Relaxed structures: V3MoGe8

In V3MoGe8, every Mo atom was replaced by Nb, Ta or W. Each began in the structure of V3MoGe8, and the atoms and the lattice relaxed within its symmetry.

NbV3Ge8 (Immm), relaxed in PBEsol (GPAW):
{"group": "Immm", "cell": {"a": 4.636, "b": 8.263, "c": 9.261}, "sites": [["Ge", "4g", 0, 0.1641, 0], ["Ge", "4h", 0, 0.1592, 0.5], ["Ge", "8l", 0, 0.3381, 0.2453], ["Nb", "2b", 0, 0.5, 0.5], ["V", "2d", 0, 0.5, 0], ["V", "4i", 0, 0, 0.2497]]}

TaV3Ge8 (Immm), relaxed in PBEsol (GPAW):
{"group": "Immm", "cell": {"a": 4.639, "b": 8.257, "c": 9.265}, "sites": [["Ge", "4g", 0, 0.1643, 0], ["Ge", "4h", 0, 0.159, 0.5], ["Ge", "8l", 0, 0.3379, 0.2449], ["Ta", "2b", 0, 0.5, 0.5], ["V", "2d", 0, 0.5, 0], ["V", "4i", 0, 0, 0.249]]}

V3WGe8 (Immm), relaxed in PBEsol (GPAW):
{"group": "Immm", "cell": {"a": 4.613, "b": 8.176, "c": 9.221}, "sites": [["Ge", "4g", 0, 0.163, 0], ["Ge", "4h", 0, 0.1589, 0.5], ["Ge", "8l", 0, 0.3378, 0.2468], ["V", "2d", 0, 0.5, 0], ["V", "4i", 0, 0, 0.2501], ["W", "2b", 0, 0.5, 0.5]]}
